Relaxed structures: AgInSn3

Films of AgInSn3 with (001) faces were cut to different thicknesses. Each has the bulk's composition, and bare surfaces. Indices refer to the conventional cell of the ordered crystal (C2/m). The in-plane lattice was held at the bulk's, and all atoms relaxed.

AgInSn3 (C2/m), relaxed in PBEsol:
{"group": "C2/m", "cell": {"a": 9.967, "b": 8.796, "c": 6.324, "beta": 113.32}, "sites": [["Ag", "4i", 0.2492, 0.5, 0.9933], ["In", "4i", 0.0657, 0, 0.2667], ["Sn", "4i", 0.0694, 0.5, 0.2696], ["Sn", "8j", 0.1669, 0.2477, 0.6696]]}

The (001) surface of AgInSn3 (C2/m), 5.8 Å film, relaxed in r2SCAN:
10
Lattice="6.756 -0.1198 0 -0.9609 6.6884 0 0 0 16.8378" pbc="T T F"
Sn 1.227 1.376 6.826
In 4.988 1.44 6.843
Sn 4.583 5.179 6.826
Sn 0.715 5.21 6.979
Ag 2.959 3.23 7.729
Ag 6.679 -0.052 9.108
Sn 1.206 4.776 9.858
In 4.65 1.738 9.995
Sn 1.655 1.922 10.012
Sn 4.094 4.687 10.012

The (001) surface of AgInSn3 (C2/m), 5.8 Å film, relaxed in PBEsol:
10
Lattice="6.6467 0.0011 0 -0.8273 6.595 0 0 0 16.8378" pbc="T T F"
Sn 1.222 1.402 6.836
In 4.899 1.543 6.848
Sn 4.581 5.208 6.836
Sn 0.839 5.125 6.941
Ag 2.917 3.291 7.754
Ag 6.624 0.021 9.083
Sn 1.229 4.781 9.896
In 4.643 1.769 9.99
Sn 1.672 1.909 10.002
Sn 4.134 4.699 10.002

The (001) surface of AgInSn3 (C2/m), 11.6 Å film, relaxed in r2SCAN:
20
Lattice="6.756 -0.1198 0 -0.9609 6.6884 0 0 0 22.6437" pbc="T T F"
In 5.388 1.087 6.725
Sn 1.626 0.934 6.844
Sn 5.071 4.839 6.844
Sn 1.152 4.824 7.277
Ag 3.323 2.909 7.66
Ag -0.748 6.501 9.178
In 4.894 1.523 9.73
Sn 1.882 1.803 10.094
Sn 4.241 4.477 10.094
Sn 1.272 4.719 10.419
Sn 6.43 0.168 12.225
Sn 3.461 0.41 12.549
Sn 5.819 3.084 12.549
In 2.808 3.363 12.913
Ag 0.733 5.194 13.466
Ag 4.378 1.978 14.983
Sn 6.549 0.063 15.367
Sn 2.63 0.048 15.799
Sn 6.076 3.953 15.799
In 2.314 3.8 15.919

The (001) surface of AgInSn3 (C2/m), 11.6 Å film, relaxed in PBEsol:
20
Lattice="6.6467 0.0011 0 -0.8273 6.595 0 0 0 22.6437" pbc="T T F"
Sn 1.609 1.027 6.842
In 5.269 1.217 6.758
Sn 5.001 4.872 6.842
Sn 1.218 4.791 7.206
Ag 3.28 2.971 7.787
Ag -0.629 6.42 9.104
In 4.829 1.605 9.817
Sn 1.801 1.856 10.091
Sn 4.202 4.578 10.091
Sn 1.24 4.771 10.432
Sn 6.426 0.196 12.212
Sn 3.464 0.389 12.552
Sn 5.865 3.111 12.552
In 2.837 3.362 12.826
Ag 0.821 5.141 13.54
Ag 4.386 1.996 14.857
Sn 6.448 0.177 15.438
Sn 2.665 0.095 15.802
Sn 6.057 3.941 15.802
In 2.397 3.751 15.885

The (001) surface of AgInSn3 (C2/m), 17.4 Å film, relaxed in r2SCAN:
30
Lattice="6.756 -0.1198 0 -0.9609 6.6884 0 0 0 28.4497" pbc="T T F"
In 5.378 1.096 6.717
Sn 1.688 1.046 6.771
Sn 1.153 4.824 6.767
Sn 4.968 4.763 6.771
Ag 3.389 2.851 7.998
Ag -0.546 6.323 8.926
In 5.172 1.278 9.838
Sn 1.502 4.516 9.762
Sn 1.976 1.495 10.239
Sn 4.558 4.422 10.239
Sn -0.116 3.082 12.139
Sn 2.722 6.299 12.139
Sn 6.638 -0.016 12.688
In 3.173 3.041 12.735
Ag 0.91 5.037 13.942
Ag 4.854 1.558 14.507
In 2.592 3.554 15.714
Sn -0.873 6.611 15.761
Sn 3.042 0.296 16.31
Sn 5.88 3.513 16.31
Sn 1.207 2.174 18.211
Sn 3.789 5.1 18.211
In 0.593 5.318 18.612
Sn 4.263 2.08 18.687
Ag 6.311 0.273 19.523
Ag 2.376 3.745 20.451
Sn 0.797 1.833 21.678
Sn 4.612 1.772 21.683
In 0.387 5.5 21.733
Sn 4.076 5.549 21.678

The (001) surface of AgInSn3 (C2/m), 17.4 Å film, relaxed in PBEsol:
30
Lattice="6.6467 0.0011 0 -0.8273 6.595 0 0 0 28.4497" pbc="T T F"
Sn 1.565 1.181 6.838
In 5.115 1.352 6.758
Sn 4.843 4.896 6.838
Sn 1.139 4.86 6.917
Ag 3.154 3.082 8.065
Ag -0.685 6.47 8.923
In 4.839 1.596 9.909
Sn 1.29 4.727 9.954
Sn 1.699 1.69 10.301
Sn 4.354 4.7 10.301
Sn -0.385 3.166 12.339
Sn 2.63 6.584 12.339
Sn 6.601 0.041 12.619
In 2.981 3.235 12.719
Ag 1.028 4.959 14.056
Ag 4.762 1.664 14.393
In 2.809 3.387 15.731
Sn -0.811 6.581 15.831
Sn 3.16 0.039 16.111
Sn 6.175 3.456 16.111
Sn 1.435 1.922 18.149
Sn 4.091 4.932 18.149
Sn 4.5 1.895 18.495
In 0.951 5.026 18.54
Ag 6.475 0.153 19.527
Ag 2.636 3.54 20.385
Sn 4.65 1.762 21.533
Sn 0.947 1.726 21.612
Sn 4.224 5.441 21.612
In 0.675 5.27 21.692
